Relaxed structures: Y2ScAlN4

One point defect at a time was put into Y2ScAlN4: Al vacancy; Sc-on-Al antisite; Sc-on-Y antisite (site 1 of 2). The perfect cell has 40 atoms. Its lattice was held, and the atoms relaxed.

A neutral Al vacancy in Y2ScAlN4 (I-4), 40-atom cell, spin-polarized, relaxed in r2SCAN:
{"group": "I-4", "cell": {"a": 11.189, "c": 9.599}, "sites": [["Al", "8g", 0.1006, 0.694, 0.5011], ["N", "8g", 0.0353, 0.3623, 0.3941], ["N", "8g", 0.0461, 0.8272, 0.6067], ["N", "8g", 0.0555, 0.8429, 0.1655], ["N", "8g", 0.0731, 0.3445, 0.8715], ["N", "8g", 0.236, 0.7431, 0.3902], ["Sc", "2c", 0, 0.5, 0.25], ["Sc", "8g", 0.1029, 0.2057, 0.7293], ["Y", "2b", 0, 0, 0.5], ["Y", "2d", 0, 0.5, 0.75], ["Y", "8g", 0.0885, 0.7091, 0.998], ["Y", "8g", 0.1101, 0.2063, 0.2734]]}

A neutral Al vacancy in Y2ScAlN4 (I-4), 40-atom cell, spin-polarized, relaxed in PBEsol:
{"group": "I-4", "cell": {"a": 11.111, "c": 9.598}, "sites": [["Al", "8g", 0.1004, 0.6886, 0.5008], ["N", "8g", 0.0412, 0.3684, 0.4009], ["N", "8g", 0.0449, 0.8253, 0.5996], ["N", "8g", 0.0565, 0.841, 0.1804], ["N", "8g", 0.0732, 0.3414, 0.8669], ["N", "8g", 0.233, 0.2596, 0.1065], ["Sc", "2c", 0, 0.5, 0.25], ["Sc", "8g", 0.1074, 0.2069, 0.7198], ["Y", "2b", 0, 0, 0.5], ["Y", "2d", 0, 0.5, 0.75], ["Y", "8g", 0.0825, 0.7215, 0.0007], ["Y", "8g", 0.1094, 0.2073, 0.2825]]}

A neutral Sc-on-Al antisite in Y2ScAlN4 (I-4), 40-atom cell, relaxed in r2SCAN:
{"group": "I-4", "cell": {"a": 11.189, "c": 9.599}, "sites": [["Al", "8g", 0.1013, 0.6997, 0.5022], ["N", "8g", 0.0285, 0.3549, 0.385], ["N", "8g", 0.0473, 0.8308, 0.6178], ["N", "8g", 0.0526, 0.8583, 0.1287], ["N", "8g", 0.0719, 0.3469, 0.8767], ["N", "8g", 0.2326, 0.7507, 0.3857], ["Sc", "2a", 0, 0, 0], ["Sc", "2c", 0, 0.5, 0.25], ["Sc", "8g", 0.1026, 0.2001, 0.745], ["Y", "2b", 0, 0, 0.5], ["Y", "2d", 0, 0.5, 0.75], ["Y", "8g", 0.0968, 0.6975, 0.9981], ["Y", "8g", 0.1022, 0.2039, 0.2556]]}

A neutral Sc-on-Al antisite in Y2ScAlN4 (I-4), 40-atom cell, relaxed in PBEsol:
{"group": "I-4", "cell": {"a": 11.111, "c": 9.598}, "sites": [["Al", "8g", 0.1012, 0.7, 0.5021], ["N", "8g", 0.0293, 0.3548, 0.3842], ["N", "8g", 0.0472, 0.8317, 0.6186], ["N", "8g", 0.0527, 0.8581, 0.1281], ["N", "8g", 0.0712, 0.3468, 0.8764], ["N", "8g", 0.2332, 0.7512, 0.3848], ["Sc", "2a", 0, 0, 0], ["Sc", "2c", 0, 0.5, 0.25], ["Sc", "8g", 0.1024, 0.1999, 0.7456], ["Y", "2b", 0, 0, 0.5], ["Y", "2d", 0, 0.5, 0.75], ["Y", "8g", 0.097, 0.6975, 0.9981], ["Y", "8g", 0.1021, 0.2037, 0.2549]]}

A neutral Sc-on-Y antisite (site 1 of 2) in Y2ScAlN4 (I-4), 40-atom cell, relaxed in r2SCAN:
{"group": "I-4", "cell": {"a": 11.189, "c": 9.599}, "sites": [["Al", "2b", 0, 0, 0.5], ["Al", "8g", 0.1, 0.7013, 0.9993], ["N", "8g", 0.0315, 0.3539, 0.8839], ["N", "8g", 0.0438, 0.8382, 0.1085], ["N", "8g", 0.0508, 0.8695, 0.6206], ["N", "8g", 0.0733, 0.3467, 0.3772], ["N", "8g", 0.2326, 0.7488, 0.8806], ["Sc", "2a", 0, 0, 0], ["Sc", "2d", 0, 0.5, 0.75], ["Sc", "8g", 0.1015, 0.1978, 0.2451], ["Y", "2c", 0, 0.5, 0.25], ["Y", "8g", 0.0968, 0.7019, 0.4984], ["Y", "8g", 0.099, 0.1981, 0.757]]}

A neutral Sc-on-Y antisite (site 1 of 2) in Y2ScAlN4 (I-4), 40-atom cell, relaxed in PBEsol:
{"group": "I-4", "cell": {"a": 11.111, "c": 9.598}, "sites": [["Al", "2b", 0, 0, 0.5], ["Al", "8g", 0.0999, 0.7013, 0.9994], ["N", "8g", 0.0324, 0.3541, 0.8834], ["N", "8g", 0.0435, 0.8389, 0.109], ["N", "8g", 0.051, 0.8688, 0.6212], ["N", "8g", 0.0725, 0.3464, 0.3767], ["N", "8g", 0.2335, 0.7489, 0.8802], ["Sc", "2a", 0, 0, 0], ["Sc", "2d", 0, 0.5, 0.75], ["Sc", "8g", 0.1015, 0.1979, 0.2451], ["Y", "2c", 0, 0.5, 0.25], ["Y", "8g", 0.0967, 0.702, 0.4984], ["Y", "8g", 0.0991, 0.198, 0.757]]}
